Trigonal BaPdAgZn from first principles

BaPdAgZn was modelled from BaPdAgIn (R3m) by replacing In by Zn.

Method
r2SCAN: meta-GGA DFT (our DFT code), gave the structure
HSE06: hybrid DFT (our DFT code), relaxed for itself

Computing times, on virtual CPUs of a shared AMD EPYC server
Method | k-points | One run
r2SCAN (our DFT code) | 9×9×9 | 66 s on 1 CPU
TPSS (VASP) | 9×9×9 | not given
r2SCAN-L (VASP) | 9×9×9 | not given
HSE06 (our DFT code) | 7×7×7 | 45 s on 4 CPUs
HISS+SOC (our DFT code) | 7×7×7 | 3.2 min on 12 CPUs
One run is the wall time to compute the 4-atom cell from scratch, at fixed geometry with those k-points, plus any analysis of its bands, orbitals and charges, which differs between methods.

The plasma energy is the unscreened one, from the bands' slopes on the Fermi surface, which was sampled on a fine grid of its own, and not on the k-mesh. It is not the plasmon's energy, which is shifted by transitions between bands. Among metals that have been measured, Drude fits to optical data mostly come within 10% of such values for simple and noble metals. They are up to about 40% lower for transition metals and their compounds, and lower still for strongly correlated ones. The mean over directions is a root mean square, and can be far from the value in any one direction: here the values in the basal plane and along c differ by a factor of up to 2.1. The resistivity is only the part that phonons cause in a perfect, ordered crystal, by the Boltzmann equation with harmonic phonons and no thermal expansion. In tests, half of 74 compounds measured 1.1 to 2 times r2SCAN's value, or 1.2 to 2.1 times PBEsol's, in part from their defects. A quarter measured more, carbides often several times as much, and a few about a third less than was computed. The mean over directions is the inverse of the mean conductivity, and is near a polycrystal's value. HSE06 tends to make a metal's bands too wide and its moments too large, so a GGA is often nearer to measurement.

Properties
Property | r2SCAN | HSE06
Formation energy (eV/atom) | −0.422 | −0.462
Volume per atom (Å³) | 24.80 | 25.41
Resistivity from phonons at 300 K (mean over directions), in μΩ cm | 16.5 | n/a
Drude plasma energy (mean over directions), in eV | 4.41 | n/a

It has no band gap in r2SCAN. It has none in HSE06 or HISS+SOC either.

Stability
At 0 K, r2SCAN finds no imaginary vibration in a supercell of 256 atoms.

Structure
The crystal is trigonal (R3m). Its primitive cell in POSCAR format:
BaPdAgZn
1.0
4.5131 0 0
-2.2565 -3.9084 0
0 2.6056 -5.6246
Pd Ag Zn Ba
1 1 1 1
Direct
0.1969 0.3939 0.5908
0.8038 0.6077 0.4115
0.5116 0.0233 0.5349
0.9994 0.9988 0.9982